Tetragonal Rh3CuNi4 from first principles

This crystal was modelled from Co3CuAl4 (P4/mmm) by replacing Co by Rh, then replacing Al by Ni.

Our DFT code relaxed the cell in r2SCAN, with our DFT code's soft PAW datasets, plane waves to 500 eV, Gaussian smearing of 0.1 eV. A copy was also relaxed with PBEsol (our DFT code), the machine-learned potential MACE-MPA-0 and rev-vdW-DF2 (VASP).

Computing times, on virtual CPUs of a shared AMD EPYC server
Method | k-points | One run
r2SCAN (our DFT code) | 12×12×3 | 1.8 min on 1 CPU
PBEsol (our DFT code) | 12×12×3 | 93 s on 1 CPU
rev-vdW-DF2 (VASP) | 12×12×3 | not given
r2SCAN+SOC (VASP) | 12×12×3 | not given
MS1 (VASP) | 12×12×3 | not given
SCAN (VASP) | 12×12×3 | not given
MACE-MPA-0 | n/a | under 1 s on 1 CPU
One run is the wall time to compute the 8-atom cell from scratch, at fixed geometry with those k-points, plus any analysis of its bands, orbitals and charges, which differs between methods.

The cell's proportions changed by 31% as it relaxed. r2SCAN tends to overstate a metal's moments. The density of states is a broadened average over interpolated bands, and can be 20% or more from the value at the Fermi level itself. The spins were started parallel, and another order may lie lower.

Property | r2SCAN | PBEsol | MACE-MPA-0 | rev-vdW-DF2
Formation energy (eV/atom) | 0.042 | 0.054 | 0.047 | 0.048
Spin moment per atom (μB) | 0.75 | 0.07 | n/a | 0.05
Volume per atom (Å³) | 12.09 | 11.74 | 12.45 | 12.01
Bulk modulus (GPa) | n/a | 240 | 200 | n/a
Density of states at E_F (states/eV per atom) | 0.96 | 1.64 | n/a | 1.68
Shear modulus (GPa) | n/a | 106 | 91 | n/a
Debye temperature from elasticity (K) | n/a | 461 | 430 | n/a
Highest phonon at Γ (cm⁻¹) | 272 | 279 | 232 | n/a

It has no band gap in r2SCAN, and the states at the Fermi level are mainly Ni d and Rh d.

At 0 K, r2SCAN finds no imaginary vibration at the zone centre. In r2SCAN it is unstable against its elements.

The crystal is tetragonal (P4/mmm). Its primitive cell in fractional coordinates:
a, b, c = 2.61, 2.61, 14.193 Å; α, β, γ = 90°, 90°, 90°
Ni 0.5 0.5 0.1284
Ni 0.5 0.5 0.8716
Ni 0.5 0.5 0.3824
Ni 0.5 0.5 0.6176
Rh 0 0 0
Rh 0 0 0.258
Rh 0 0 0.742
Cu 0 0 0.5